Li2CdSiS2Se2 (Pc)

Li2CdSiS2Se2 was derived from Cu2CdSiS2Se2 (Fmm2) by replacing Cu by Li, then rearranging the S and Se atoms into a pattern of space group Pc.

Method
r2SCAN: meta-GGA DFT (VASP), gave the structure
HSE06: hybrid DFT (VASP), at the r2SCAN geometry
PBEsol: plane-wave DFT (GPAW), relaxed for itself

Computing times, on virtual CPUs of a shared Intel Xeon server
Method | k-points | One run
r2SCAN (VASP) | 4×4×4 | not given
PBEsol (GPAW) | 4×4×4 | 3.1 min on 4 CPUs
MS2 (GPAW) | 4×4×4 | 6.2 min on 8 CPUs
HSE06 (VASP) | 2×2×2 | not given
One run is the wall time to compute the 16-atom cell from scratch, at fixed geometry with those k-points, plus any analysis of its bands, orbitals and charges, which differs between methods.

The formation energy's elemental references include the S8 molecule. Optical values are for the mean permittivity over polarisations, from direct transitions, broadened by 0.1 eV or more, and lack excitons, local fields and phonons. They have a k-mesh of their own (6×6×6), which can leave them a few per cent off. For HSE06 they come from the transitions of r2SCAN, all moved by the difference between the direct gaps, which can jump by a few tenths of an eV where that gap changes its k-point or its bands. The onset of absorption is not the band gap. In tests on known crystals, it was typically 23% too low in PBEsol and 8% too low in r2SCAN, but 9% too high with the hybrid HSE06.

Structure
The crystal is monoclinic (Pc). Its primitive cell in extended XYZ format, in Å:
16
Lattice="0 3.9405 -5.5836 0 4.0019 5.6272 7.9459 0 0" pbc="T T T"
Si 3.907 4.034 2.953
Si 0.066 4.004 -2.652
S 2.239 4.003 4.285
S 1.733 3.972 -1.321
S 3.923 5.722 1.65
S 0.05 1.75 1.628
Se 6.215 3.954 -1.25
Se 5.704 3.985 4.355
Se 3.927 2.259 1.519
Se 0.046 6.23 1.541
Li 2.085 5.948 0.071
Li 6.055 1.953 0.232
Li 1.888 1.977 0.05
Li 5.864 5.924 0.254
Cd 3.947 3.933 -2.653
Cd 0.026 3.963 2.952

Properties
Band gap (eV): r2SCAN gives 2.50, HSE06 gives 3.08, PBEsol gives 1.94
Formation energy (eV/atom): r2SCAN gives −1.056, PBEsol gives −0.886
Volume per atom (Å³): r2SCAN gives 22.11, PBEsol gives 21.86
Onset of strong absorption (10 per μm), in eV: r2SCAN gives 3.60, HSE06 gives 4.13, PBEsol gives 3.14

In r2SCAN the gap is direct in this ordered cell; the valence edge is mainly Se p. The hybrid DD-RSH-CAM in the program VASP has no result, as it needs a permittivity, and no sound one was reached.

Stability
At 0 K, the machine-learned potential SevenNet-l3i5 finds no imaginary vibration in a supercell of 64 atoms.